Relaxed structures: KN2O2SF5

In KN2O2SF5, one O atom in 8 (2-fold site) was replaced by H, P or Cl. All runs used one cell of 44 atoms, in which the atoms and the lattice relaxed.

KN2O2SF5 (P21/m), relaxed in r2SCAN+D3(BJ):
{"group": "P2_1/m", "cell": {"a": 5.133, "b": 5.338, "c": 10.575, "beta": 101.68}, "sites": [["F", "2e", 0.3279, 0.25, 0.524], ["F", "4f", 0.1009, 0.0389, 0.6456], ["F", "4f", 0.4492, 0.5341, 0.3115], ["K", "2e", 0.0414, 0.25, 0.1538], ["N", "2e", 0.2999, 0.25, 0.8319], ["N", "2e", 0.4834, 0.75, 0.0767], ["O", "2e", 0.2502, 0.75, 0.0946], ["O", "2e", 0.4739, 0.25, 0.0356], ["S", "2e", 0.3282, 0.25, 0.6744]]}

KN2O2SF5 (P21/m), relaxed in r2SCAN+rVV10:
{"group": "P2_1/m", "cell": {"a": 5.095, "b": 5.289, "c": 10.529, "beta": 101.68}, "sites": [["F", "2e", 0.3293, 0.25, 0.5222], ["F", "4f", 0.0986, 0.037, 0.6435], ["F", "4f", 0.4482, 0.532, 0.3121], ["K", "2e", 0.0398, 0.25, 0.1546], ["N", "2e", 0.2975, 0.25, 0.831], ["N", "2e", 0.4843, 0.75, 0.0769], ["O", "2e", 0.2493, 0.75, 0.0948], ["O", "2e", 0.4723, 0.25, 0.0358], ["S", "2e", 0.3275, 0.25, 0.6731]]}

H substituting for O (2-fold site) in KN2O2SF5 (P21/m), 1 in 8, spin-polarized, relaxed in r2SCAN+D3(BJ):
44
Lattice="5.1422 5.4447 0.0238 5.1422 -5.4447 0.0238 -3.0958 0 -10.37" pbc="T T T"
O -0.916 1.361 -10.045
N -0.696 -1.368 -9.599
N 4.446 -1.354 -9.575
O 4.714 1.361 -9.619
O 3.206 -1.303 -9.438
O 3.206 4.026 -9.438
K 1.914 1.361 -8.787
K 2.02 -4.083 -8.557
N 5.33 -1.424 -8.6
N 0.188 -1.299 -8.624
F -1.473 -0.211 -7.168
F 3.731 -0.21 -7.161
F 3.731 2.932 -7.161
F 3.67 -2.511 -7.145
S 4.812 -1.383 -6.98
S -0.33 -1.339 -7.004
F 5.882 -2.536 -6.655
F 0.795 -2.443 -6.693
F 5.937 -0.279 -6.669
F 0.74 -0.186 -6.678
F 4.461 -1.367 -5.434
F 4.461 4.09 -5.434
F 2.671 1.361 -4.972
F 3.095 -4.083 -4.812
F 1.211 0.235 -3.751
F 6.541 0.175 -3.841
F 6.541 2.547 -3.841
F 6.353 -2.958 -3.728
S 2.298 1.361 -3.424
S 7.611 1.361 -3.352
F 3.406 0.212 -3.238
F 3.406 2.51 -3.238
F 3.649 -2.84 -2.942
F 8.791 0.117 -2.919
N 1.765 1.361 -1.797
K 5.327 -1.166 -1.739
K 5.327 3.888 -1.739
N 6.706 1.361 -1.173
O 3.898 1.361 -0.985
H 8.655 1.361 -1.018
N 2.662 1.361 -0.83
N 7.748 1.361 -0.513
O 2.903 -1.383 -0.377
O 8.045 -1.339 -0.354

H substituting for O (2-fold site) in KN2O2SF5 (P21/m), 1 in 8, spin-polarized, relaxed in rVV10:
44
Lattice="5.1371 5.5014 0.0266 5.1371 -5.5014 0.0266 -3.0978 0 -10.4608" pbc="T T T"
O -0.932 1.375 -10.1
N -0.714 -1.385 -9.693
N 4.423 -1.366 -9.667
O 4.704 1.375 -9.73
O 3.165 -1.315 -9.528
O 3.165 4.066 -9.528
K 1.912 1.375 -8.814
N 5.328 -1.431 -8.685
N 0.191 -1.32 -8.712
K 1.991 -4.126 -8.601
F 3.622 -2.559 -7.195
F -1.515 -0.192 -7.222
F 3.678 -0.189 -7.204
F 3.678 2.94 -7.204
S -0.345 -1.355 -7.048
S 4.792 -1.396 -7.022
F 0.806 -2.488 -6.729
F 5.943 -0.263 -6.703
F 0.756 -0.174 -6.723
F 0.756 2.924 -6.723
F 4.432 -1.387 -5.446
F 4.432 4.137 -5.446
F 2.703 1.375 -5.032
F 3.096 -4.126 -4.908
F 6.486 0.156 -3.884
F 6.486 2.595 -3.884
F 6.343 -2.972 -3.763
F 1.206 0.221 -3.789
S 2.319 1.375 -3.455
S 7.593 1.375 -3.409
F 3.457 0.194 -3.261
F 3.457 2.556 -3.261
F 3.664 -2.844 -2.953
F 8.801 0.094 -2.926
K 5.333 -1.184 -1.769
N 1.762 1.375 -1.787
K 5.333 3.934 -1.769
N 6.719 1.375 -1.234
H 3.549 -4.126 -1.079
O 3.928 1.375 -0.955
N 2.672 1.375 -0.808
N 7.765 1.375 -0.553
O 2.903 -1.397 -0.397
O 8.04 -1.353 -0.37

H substituting for O (2-fold site) in KN2O2SF5 (P21/m), 1 in 8, spin-polarized, relaxed in r2SCAN+rVV10:
44
Lattice="5.1087 5.3928 0.0257 5.1087 -5.3928 0.0257 -3.0797 0 -10.3231" pbc="T T T"
O -0.92 1.348 -9.996
N -0.691 -1.355 -9.551
O 4.674 1.348 -9.572
N 4.418 -1.341 -9.525
O 3.178 -1.292 -9.386
O 3.178 3.988 -9.386
K 1.895 1.348 -8.743
N 5.303 -1.409 -8.551
N 0.194 -1.287 -8.576
K 1.995 -4.045 -8.517
F 3.641 -2.499 -7.101
F -1.468 -0.197 -7.127
F 3.7 -0.198 -7.115
F 3.7 2.894 -7.115
S -0.328 -1.326 -6.956
S 4.781 -1.37 -6.93
F 0.796 -2.43 -6.641
F 5.904 -0.266 -6.616
F 0.743 -0.174 -6.629
F 0.743 2.87 -6.629
F 4.424 -1.356 -5.386
F 4.424 4.053 -5.386
F 2.662 1.348 -4.969
F 3.064 -4.045 -4.812
F 1.195 0.223 -3.756
F 6.48 0.161 -3.832
F 6.48 2.535 -3.832
F 6.304 -2.919 -3.73
S 2.281 1.348 -3.424
S 7.551 1.348 -3.346
F 3.387 0.199 -3.231
F 3.387 2.498 -3.231
F 3.623 -2.803 -2.941
F 8.732 0.106 -2.915
N 1.741 1.348 -1.797
K 5.304 -1.164 -1.728
K 5.304 3.86 -1.728
N 6.654 1.348 -1.172
O 3.876 1.348 -0.986
H 8.604 1.348 -1.015
N 2.641 1.348 -0.83
N 7.695 1.348 -0.512
O 2.891 -1.371 -0.378
O 8 -1.325 -0.352

P substituting for O (2-fold site) in KN2O2SF5 (P21/m), 1 in 8, spin-polarized, relaxed in r2SCAN+D3(BJ):
44
Lattice="5.3004 5.5274 0.0746 5.3004 -5.5274 0.0746 -3.2909 0 -10.3588" pbc="T T T"
O 4.214 1.382 -10.107
O -0.758 1.382 -9.775
N -0.889 -1.393 -9.525
N 4.411 -1.37 -9.45
O 3.182 -1.359 -9.218
O 3.182 4.123 -9.218
N 0.065 -1.423 -8.608
K 1.983 1.382 -8.584
N 5.365 -1.34 -8.534
K 2.175 -4.146 -8.383
F -1.478 -0.279 -7.057
F 3.822 -2.485 -6.983
S -0.361 -1.437 -6.967
F 3.819 -0.175 -7.002
F 3.819 2.939 -7.002
S 4.939 -1.327 -6.893
F 0.754 -2.565 -6.707
F 0.758 -0.31 -6.69
F 6.058 -2.453 -6.615
F 6.055 -0.199 -6.633
F 4.673 -1.317 -5.324
F 4.673 4.081 -5.324
F 2.546 -4.146 -5.135
F 2.678 1.382 -4.735
F 6.432 0.253 -3.791
F 6.432 2.51 -3.791
S 7.537 1.382 -3.491
F 3.359 -2.998 -3.433
F 8.659 0.234 -3.359
F 1.316 0.253 -3.408
F 1.316 2.51 -3.408
S 2.431 1.382 -3.163
F 3.552 0.231 -3.066
F 3.552 2.532 -3.066
N 7.085 1.382 -1.873
N 2.023 1.382 -1.513
K 5.456 -1.016 -1.415
K 5.456 3.779 -1.415
P 4.418 -4.146 -1.022
N 8.018 1.382 -0.923
O 4.19 1.382 -0.808
N 2.955 1.382 -0.593
O 8.122 -1.42 -0.266
O 2.821 -1.343 -0.34

P substituting for O (2-fold site) in KN2O2SF5 (P21/m), 1 in 8, spin-polarized, relaxed in rVV10:
44
Lattice="5.2922 5.5607 0.062 5.2922 -5.5607 0.062 -3.2605 0 -10.4231" pbc="T T T"
O 4.269 1.39 -10.128
O -0.737 1.39 -9.841
N -0.876 -1.408 -9.612
N 4.416 -1.372 -9.55
O 3.168 -1.354 -9.324
O 3.168 4.134 -9.324
N 0.095 -1.43 -8.686
N 5.387 -1.35 -8.624
K 2.007 1.39 -8.634
K 2.177 -4.171 -8.415
F -1.508 -0.259 -7.1
F 3.784 -2.522 -7.038
S -0.351 -1.441 -7.003
F 3.798 -0.144 -7.05
F 3.798 2.924 -7.05
S 4.941 -1.339 -6.941
F 0.802 -2.588 -6.732
F 6.081 -2.505 -6.662
F 0.789 -0.275 -6.724
F 6.094 -0.192 -6.67
F 4.667 -1.333 -5.342
F 4.667 4.114 -5.342
F 2.601 -4.171 -5.159
F 2.645 1.39 -4.837
F 6.432 0.232 -3.816
F 6.432 2.548 -3.816
F 1.262 0.232 -3.467
S 7.564 1.39 -3.499
F 3.426 -2.987 -3.421
F 6.554 -3.013 -3.405
F 8.718 0.207 -3.359
S 2.41 1.39 -3.232
F 3.563 0.206 -3.145
F 3.563 2.575 -3.145
N 7.091 1.39 -1.851
K 5.438 -1.032 -1.497
N 2.002 1.39 -1.536
K 5.438 3.812 -1.497
P 4.478 -4.171 -0.997
N 8.05 1.39 -0.899
O 4.21 1.39 -0.835
N 2.958 1.39 -0.612
O 2.826 -1.356 -0.378
O 8.118 -1.425 -0.316

P substituting for O (2-fold site) in KN2O2SF5 (P21/m), 1 in 8, spin-polarized, relaxed in r2SCAN+rVV10:
44
Lattice="5.2644 5.4738 0.0688 5.2644 -5.4738 0.0688 -3.258 0 -10.31" pbc="T T T"
O 4.196 1.368 -10.056
O -0.751 1.368 -9.735
N -0.866 -1.378 -9.481
N 4.398 -1.358 -9.412
O 3.168 -1.351 -9.183
O 3.168 4.088 -9.183
N 0.086 -1.41 -8.56
N 5.35 -1.327 -8.492
K 1.968 1.368 -8.547
K 2.152 -4.105 -8.347
F 3.8 -2.477 -6.952
F -1.464 -0.26 -7.021
F 3.791 -0.166 -6.969
F 3.791 2.903 -6.969
S -0.351 -1.42 -6.921
S 4.913 -1.317 -6.852
F 0.76 -2.551 -6.652
F 6.033 -2.441 -6.568
F 0.769 -0.296 -6.636
F 6.024 -0.186 -6.583
F 4.635 -1.308 -5.286
F 4.635 4.045 -5.286
F 2.544 -4.105 -5.123
F 2.664 1.368 -4.744
F 6.388 0.24 -3.792
F 6.388 2.497 -3.792
S 7.491 1.368 -3.487
F 3.348 -2.956 -3.419
F 6.56 -2.976 -3.353
F 1.296 0.24 -3.421
F 8.613 0.22 -3.35
S 2.411 1.368 -3.172
F 3.531 0.218 -3.072
F 3.531 2.519 -3.072
N 7.034 1.368 -1.872
N 1.999 1.368 -1.524
K 5.43 -1.013 -1.43
K 5.43 3.75 -1.43
P 4.402 -4.105 -1.02
N 7.967 1.368 -0.922
O 4.166 1.368 -0.817
N 2.931 1.368 -0.602
O 8.079 -1.407 -0.275
O 2.815 -1.33 -0.344

P substituting for O (2-fold site) in KN2O2SF5 (P21/m), 1 in 8, spin-polarized, relaxed in HSE06+D3(BJ):
44
Lattice="5.3109 5.5962 0.0817 5.3109 -5.5962 0.0817 -3.3106 0 -10.4146" pbc="T T T"
O 4.242 1.399 -10.174
O -0.772 1.399 -9.851
N -0.904 -1.416 -9.562
N 4.407 -1.382 -9.48
O 3.188 -1.357 -9.252
O 3.188 4.155 -9.252
K 1.994 1.399 -8.658
N 0.033 -1.435 -8.647
N 5.344 -1.363 -8.565
K 2.166 -4.197 -8.454
F -1.49 -0.311 -7.102
F 3.821 -2.487 -7.021
S -0.374 -1.448 -7.019
F 3.834 -0.203 -7.032
F 3.834 3.001 -7.032
S 4.937 -1.351 -6.937
F 0.74 -2.56 -6.769
F 0.728 -0.322 -6.757
F 6.039 -2.476 -6.675
F 6.051 -0.238 -6.687
F 4.689 -1.343 -5.375
F 4.689 4.141 -5.375
F 2.522 -4.197 -5.127
F 2.674 1.399 -4.724
F 6.449 0.28 -3.764
F 6.449 2.518 -3.764
S 7.546 1.399 -3.483
F 3.348 -3.062 -3.446
F 1.332 0.28 -3.399
F 8.659 0.264 -3.364
F 1.332 2.518 -3.399
S 2.436 1.399 -3.16
F 3.547 0.261 -3.07
F 3.547 2.537 -3.07
N 7.119 1.399 -1.868
N 2.042 1.399 -1.524
K 5.451 -1.034 -1.378
K 5.451 3.833 -1.378
P 4.43 -4.197 -1.048
N 8.041 1.399 -0.93
O 4.183 1.399 -0.812
N 2.957 1.399 -0.603
O 2.82 -1.364 -0.312
O 8.131 -1.434 -0.23

Cl substituting for O (2-fold site) in KN2O2SF5 (P21/m), 1 in 8, spin-polarized, relaxed in r2SCAN+D3(BJ):
44
Lattice="5.6117 5.4953 0.0814 5.6117 -5.4953 0.0814 -3.4821 0 -10.0756" pbc="T T T"
O 4.253 1.374 -9.715
O -0.595 1.374 -9.406
N -0.979 -1.419 -9.339
N 4.633 -1.329 -9.257
O 3.409 -1.331 -8.991
O 3.409 4.078 -8.991
N 0 -1.463 -8.449
N 5.611 -1.285 -8.368
K 2.481 -4.121 -8.205
K 2.013 1.374 -8.203
F 4.136 -2.447 -6.765
S -0.381 -1.487 -6.801
F -1.475 -0.301 -6.847
F 4.084 -0.138 -6.803
F 4.084 2.885 -6.803
S 5.231 -1.261 -6.72
F 0.719 -2.638 -6.583
F 6.384 -2.363 -6.456
F 0.772 -0.385 -6.537
F 6.331 -0.109 -6.502
F 5.009 -1.247 -5.141
F 5.009 3.994 -5.141
F 2.708 -4.121 -4.966
F 2.932 1.374 -4.653
F 6.807 0.25 -3.711
F 6.807 2.498 -3.711
S 7.887 1.374 -3.355
F 1.605 0.244 -3.293
F 1.605 2.504 -3.293
F 3.355 -2.985 -3.173
F 8.966 0.237 -3.092
S 2.72 1.374 -3.067
F 3.852 0.224 -3.007
F 3.852 2.524 -3.007
N 7.249 1.374 -1.745
K 5.596 -1.235 -1.396
N 2.354 1.374 -1.418
K 5.596 3.982 -1.396
Cl 4.98 -4.121 -0.893
N 8.082 1.374 -0.799
O 4.534 1.374 -0.745
N 3.296 1.374 -0.517
O 2.888 -1.389 -0.449
O 8.5 -1.359 -0.368

Cl substituting for O (2-fold site) in KN2O2SF5 (P21/m), 1 in 8, spin-polarized, relaxed in rVV10:
44
Lattice="5.5686 5.5139 0.0539 5.5686 -5.5139 0.0539 -3.4047 0 -10.1622" pbc="T T T"
O 4.303 1.378 -9.774
O -0.558 1.378 -9.53
N -0.928 -1.416 -9.441
N 4.64 -1.341 -9.387
O 3.398 -1.353 -9.131
O 3.398 4.11 -9.131
N 0.063 -1.464 -8.539
N 5.631 -1.293 -8.485
K 2.461 -4.135 -8.259
K 2.042 1.378 -8.296
F 4.128 -2.527 -6.854
F -1.44 -0.23 -6.908
F 4.026 -0.153 -6.875
F 4.026 2.91 -6.875
S -0.341 -1.474 -6.849
S 5.227 -1.283 -6.795
F 0.76 -2.677 -6.618
F 0.866 -0.369 -6.584
F 6.329 -0.08 -6.564
F 6.434 -2.388 -6.53
F 4.995 -1.286 -5.186
F 4.995 4.043 -5.186
F 2.748 -4.135 -5.012
F 2.864 1.378 -4.788
F 6.771 0.224 -3.754
F 6.771 2.533 -3.754
F 1.518 0.219 -3.387
S 7.882 1.378 -3.396
F 1.518 2.538 -3.387
F 3.426 -2.964 -3.189
S 2.666 1.378 -3.171
F 3.83 0.193 -3.121
F 8.994 0.207 -3.135
F 3.83 2.564 -3.121
N 7.218 1.378 -1.738
K 5.559 -1.24 -1.504
N 2.3 1.378 -1.474
K 5.559 3.997 -1.504
Cl 5.008 -4.135 -0.893
O 4.52 1.378 -0.807
N 8.066 1.378 -0.793
N 3.266 1.378 -0.57
O 2.889 -1.395 -0.478
O 8.458 -1.362 -0.424

Cl substituting for O (2-fold site) in KN2O2SF5 (P21/m), 1 in 8, spin-polarized, relaxed in r2SCAN+rVV10:
44
Lattice="5.5616 5.435 0.0809 5.5616 -5.435 0.0809 -3.4507 0 -10.0356" pbc="T T T"
O 4.211 1.359 -9.674
O -0.605 1.359 -9.367
N -0.955 -1.401 -9.302
N 4.607 -1.317 -9.221
O 3.382 -1.328 -8.962
O 3.382 4.046 -8.962
N 0.019 -1.452 -8.406
N 5.58 -1.266 -8.325
K 2.432 -4.076 -8.165
K 1.988 1.359 -8.17
S -0.379 -1.47 -6.761
F -1.461 -0.275 -6.819
F 4.026 -0.134 -6.775
F 4.026 2.852 -6.775
F 4.101 -2.443 -6.738
S 5.182 -1.247 -6.68
F 0.707 -2.633 -6.531
F 0.782 -0.381 -6.484
F 6.269 -0.085 -6.45
F 6.344 -2.337 -6.404
F 4.943 -1.235 -5.103
F 4.943 3.953 -5.103
F 2.699 -4.076 -4.96
F 2.897 1.359 -4.65
F 6.746 0.234 -3.709
F 6.746 2.483 -3.709
S 7.825 1.359 -3.35
F 1.567 0.228 -3.295
F 1.567 2.489 -3.295
F 3.343 -2.939 -3.168
F 8.904 0.221 -3.087
S 2.681 1.359 -3.066
F 3.812 0.209 -3.003
F 3.812 2.509 -3.003
N 7.183 1.359 -1.744
K 5.571 -1.21 -1.408
N 2.313 1.359 -1.419
K 5.571 3.928 -1.408
Cl 4.937 -4.076 -0.892
N 8.016 1.359 -0.797
O 4.492 1.359 -0.745
O 2.888 -1.375 -0.45
N 3.254 1.359 -0.518
O 8.449 -1.342 -0.369

Cl substituting for O (2-fold site) in KN2O2SF5 (P21/m), 1 in 8, spin-polarized, relaxed in HSE06+D3(BJ):
44
Lattice="5.6181 5.5886 0.0896 5.6181 -5.5886 0.0896 -3.4998 0 -10.1423" pbc="T T T"
O 4.234 1.397 -9.82
O -0.588 1.397 -9.488
N -1.022 -1.447 -9.378
N 4.596 -1.347 -9.288
O 3.384 -1.354 -9.017
O 3.384 4.149 -9.017
N -0.054 -1.495 -8.499
N 5.564 -1.299 -8.409
K 2.497 -4.191 -8.277
K 2.002 1.397 -8.265
S -0.399 -1.521 -6.861
F -1.479 -0.344 -6.883
F 4.14 -2.451 -6.794
S 5.219 -1.274 -6.771
F 4.076 -0.169 -6.833
F 4.076 2.964 -6.833
F 0.688 -2.669 -6.669
F 0.753 -0.434 -6.621
F 6.306 -0.125 -6.579
F 6.371 -2.36 -6.531
F 5.032 -1.258 -5.198
F 5.032 4.052 -5.198
F 2.746 -4.191 -4.978
F 2.934 1.397 -4.635
F 6.858 0.283 -3.731
F 6.858 2.512 -3.731
S 7.922 1.397 -3.372
F 1.631 0.277 -3.276
F 1.631 2.517 -3.276
F 3.375 -3.066 -3.194
F 8.993 0.272 -3.105
S 2.736 1.397 -3.058
F 3.856 0.26 -3.006
F 3.856 2.534 -3.006
N 7.285 1.397 -1.781
N 2.386 1.397 -1.422
K 5.559 -1.287 -1.341
K 5.559 4.081 -1.341
Cl 4.957 -4.191 -0.875
N 8.085 1.397 -0.822
O 4.541 1.397 -0.745
N 3.312 1.397 -0.524
O 2.847 -1.413 -0.415
O 8.465 -1.381 -0.325
